Computed properties of Y4AgHg2Ga (R-3m)

This crystal was modelled from Y4AgHg2In (R-3m; itself made from Ba2HgCd by substitution) by replacing In by Ga.

How was it computed?
r2SCAN: meta-GGA DFT, gave the structure
PBEsol: plane-wave DFT, relaxed for itself
MACE-MPA-0: machine-learned potential, relaxed for itself

Computing times, on virtual CPUs of a shared Intel Xeon (Granite Rapids) server
Method | k-points | One run
r2SCAN | 9×9×9 | 3.8 min on 2 CPUs
PBEsol | 9×9×9 | 3.9 min on 1 CPU
r2SCAN+SOC | 9×9×9 | 5.8 min on 4 CPUs
MACE-MPA-0 | n/a | under 1 s on 1 CPU
One run is the wall time to compute the 8-atom cell from scratch, at fixed geometry with those k-points, plus any analysis of its bands, orbitals and charges, which differs between methods.

The density of states is a broadened average over interpolated bands, and can be 20% or more from the value at the Fermi level itself.

What does the calculation predict?
Property | Method and value
Formation energy (eV/atom) | r2SCAN gives −0.553, PBEsol gives −0.544, MACE-MPA-0 gives −0.490
Volume per atom (Å³) | r2SCAN gives 24.48, PBEsol gives 23.68, MACE-MPA-0 gives 24.77
Bulk modulus (GPa) | PBEsol gives 74, MACE-MPA-0 gives 62
Density of states at E_F (states/eV per atom) | r2SCAN gives 0.73, PBEsol gives 0.99
Shear modulus (GPa) | PBEsol gives 29, MACE-MPA-0 gives 25
Debye temperature from elasticity (K) | PBEsol gives 220, MACE-MPA-0 gives 203

It has no band gap in r2SCAN, and the states at the Fermi level are mainly Y d.

What is known of its stability?
At 0 K, MACE-MPA-0 finds no imaginary vibration in a supercell of 32 atoms.

Where are the atoms?
The crystal is trigonal (R-3m). Its primitive cell in extended XYZ format, in Å:
8
Lattice="0 -2.5847 4.4769 0 -2.5847 -4.4769 8.4617 2.5847 -1.4923" pbc="T T T"
Y 1.013 -2.585 1.492
Y 7.448 0 -2.985
Y 5.335 -2.585 -1.492
Y 3.126 0 0
Ag 4.231 0 -2.985
Ga 0 0 0
Hg 6.256 0 0
Hg 2.205 -2.585 -1.492